Relaxed structures: Ag2VPO6

Biaxial strain was applied to Ag2VPO6 in the (010) plane. Positive strain is tensile. The atoms and the rest of the lattice relaxed, so that the only stress is the imposed one.

Ag2VPO6 (C2/m), relaxed in r2SCAN:
{"group": "C2/m", "cell": {"a": 12.332, "b": 6.251, "c": 6.333, "beta": 90.41}, "sites": [["Ag", "8j", 0.1185, 0.2441, 0.1169], ["O", "4i", 0.0067, 0.5, 0.2938], ["O", "4i", 0.0945, 0, 0.8614], ["O", "4i", 0.2019, 0.5, 0.7848], ["O", "4i", 0.2232, 0.5, 0.3221], ["O", "8j", 0.1186, 0.1983, 0.519], ["P", "4i", 0.1523, 0, 0.6488], ["V", "4i", 0.1162, 0.5, 0.589]]}

Ag2VPO6 (C2/m), -2% biaxial strain in the (010) plane, relaxed in r2SCAN:
{"group": "C2/m", "cell": {"a": 12.087, "b": 6.313, "c": 6.206, "beta": 90.4}, "sites": [["Ag", "8j", 0.1195, 0.2453, 0.1103], ["O", "4i", 0.0066, 0.5, 0.291], ["O", "4i", 0.0878, 0, 0.859], ["O", "4i", 0.2058, 0.5, 0.784], ["O", "4i", 0.2239, 0.5, 0.3166], ["O", "8j", 0.1184, 0.1985, 0.5145], ["P", "4i", 0.1495, 0, 0.6457], ["V", "4i", 0.1175, 0.5, 0.5852]]}

Ag2VPO6 (C2/m), -2% biaxial strain in the (010) plane, relaxed in PBEsol:
{"group": "C2/m", "cell": {"a": 12.323, "b": 6.304, "c": 6.11, "beta": 92.28}, "sites": [["Ag", "8j", 0.1369, 0.2453, 0.8871], ["O", "4i", 0.0151, 0.5, 0.7107], ["O", "4i", 0.0915, 0, 0.1224], ["O", "4i", 0.1925, 0.5, 0.2043], ["O", "4i", 0.2253, 0.5, 0.6751], ["O", "8j", 0.1166, 0.1986, 0.4798], ["P", "4i", 0.1492, 0, 0.3493], ["V", "4i", 0.1109, 0.5, 0.41]]}

Ag2VPO6 (C2/m), -1% biaxial strain in the (010) plane, relaxed in r2SCAN:
{"group": "C2/m", "cell": {"a": 12.21, "b": 6.281, "c": 6.269, "beta": 90.4}, "sites": [["Ag", "8j", 0.119, 0.2448, 0.1136], ["O", "4i", 0.0066, 0.5, 0.2925], ["O", "4i", 0.0911, 0, 0.8602], ["O", "4i", 0.2039, 0.5, 0.7844], ["O", "4i", 0.2235, 0.5, 0.3194], ["O", "8j", 0.1185, 0.1984, 0.5167], ["P", "4i", 0.1509, 0, 0.6473], ["V", "4i", 0.1169, 0.5, 0.587]]}

Ag2VPO6 (C2/m), -1% biaxial strain in the (010) plane, relaxed in PBEsol:
{"group": "C2/m", "cell": {"a": 12.449, "b": 6.272, "c": 6.173, "beta": 92.28}, "sites": [["Ag", "8j", 0.1387, 0.245, 0.8843], ["O", "4i", 0.0156, 0.5, 0.7087], ["O", "4i", 0.0946, 0, 0.1212], ["O", "4i", 0.1898, 0.5, 0.2032], ["O", "4i", 0.2251, 0.5, 0.6723], ["O", "8j", 0.1166, 0.1985, 0.4772], ["P", "4i", 0.1503, 0, 0.3475], ["V", "4i", 0.1097, 0.5, 0.408]]}

Ag2VPO6 (C2/m), +1% biaxial strain in the (010) plane, relaxed in r2SCAN:
{"group": "C2/m", "cell": {"a": 12.457, "b": 6.221, "c": 6.396, "beta": 90.4}, "sites": [["Ag", "8j", 0.1188, 0.2439, 0.1194], ["O", "4i", 0.0069, 0.5, 0.295], ["O", "4i", 0.0978, 0, 0.8626], ["O", "4i", 0.1997, 0.5, 0.7858], ["O", "4i", 0.2229, 0.5, 0.3246], ["O", "8j", 0.1188, 0.1983, 0.5213], ["P", "4i", 0.1536, 0, 0.6503], ["V", "4i", 0.1154, 0.5, 0.5911]]}

Ag2VPO6 (C2/m), +1% biaxial strain in the (010) plane, relaxed in PBEsol:
{"group": "C2/m", "cell": {"a": 12.7, "b": 6.213, "c": 6.297, "beta": 92.28}, "sites": [["Ag", "8j", 0.1426, 0.2451, 0.8802], ["O", "4i", 0.0166, 0.5, 0.7047], ["O", "4i", 0.1009, 0, 0.119], ["O", "4i", 0.1842, 0.5, 0.2003], ["O", "4i", 0.2248, 0.5, 0.6674], ["O", "8j", 0.117, 0.1984, 0.4718], ["P", "4i", 0.1526, 0, 0.3441], ["V", "4i", 0.1072, 0.5, 0.4037]]}

Ag2VPO6 (C2/m), +2% biaxial strain in the (010) plane, relaxed in r2SCAN:
{"group": "C2/m", "cell": {"a": 12.58, "b": 6.19, "c": 6.459, "beta": 90.4}, "sites": [["Ag", "8j", 0.1205, 0.2438, 0.1214], ["O", "4i", 0.0073, 0.5, 0.2963], ["O", "4i", 0.1009, 0, 0.8637], ["O", "4i", 0.1972, 0.5, 0.7874], ["O", "4i", 0.2228, 0.5, 0.3269], ["O", "8j", 0.1191, 0.1983, 0.5237], ["P", "4i", 0.1548, 0, 0.6519], ["V", "4i", 0.1142, 0.5, 0.5935]]}

Ag2VPO6 (C2/m), +2% biaxial strain in the (010) plane, relaxed in PBEsol:
{"group": "C2/m", "cell": {"a": 12.826, "b": 6.185, "c": 6.36, "beta": 92.28}, "sites": [["Ag", "8j", 0.1447, 0.2456, 0.8788], ["O", "4i", 0.0171, 0.5, 0.7027], ["O", "4i", 0.1041, 0, 0.1179], ["O", "4i", 0.1813, 0.5, 0.1985], ["O", "4i", 0.2246, 0.5, 0.6654], ["O", "8j", 0.1174, 0.1985, 0.4689], ["P", "4i", 0.1538, 0, 0.3424], ["V", "4i", 0.1059, 0.5, 0.4014]]}

Ag2VPO6 (C2/m), +2% biaxial strain in the (010) plane, other dimensions held, relaxed in r2SCAN:
{"group": "C2/m", "cell": {"a": 12.58, "b": 6.251, "c": 6.459, "beta": 90.4}, "sites": [["Ag", "8j", 0.1193, 0.2438, 0.1233], ["O", "4i", 0.0071, 0.5, 0.2969], ["O", "4i", 0.1032, 0, 0.8664], ["O", "4i", 0.1975, 0.5, 0.7871], ["O", "4i", 0.2218, 0.5, 0.3286], ["O", "8j", 0.1192, 0.1978, 0.5267], ["P", "4i", 0.1553, 0, 0.6528], ["V", "4i", 0.1148, 0.5, 0.5932]]}

Ag2VPO6 (C2/m), +2% biaxial strain in the (010) plane, other dimensions held, relaxed in PBEsol:
{"group": "C2/m", "cell": {"a": 12.826, "b": 6.242, "c": 6.36, "beta": 92.28}, "sites": [["Ag", "8j", 0.1453, 0.2467, 0.8781], ["O", "4i", 0.017, 0.5, 0.7019], ["O", "4i", 0.1064, 0, 0.115], ["O", "4i", 0.1812, 0.5, 0.198], ["O", "4i", 0.2238, 0.5, 0.6638], ["O", "8j", 0.1175, 0.1981, 0.4656], ["P", "4i", 0.1542, 0, 0.3413], ["V", "4i", 0.1063, 0.5, 0.4013]]}
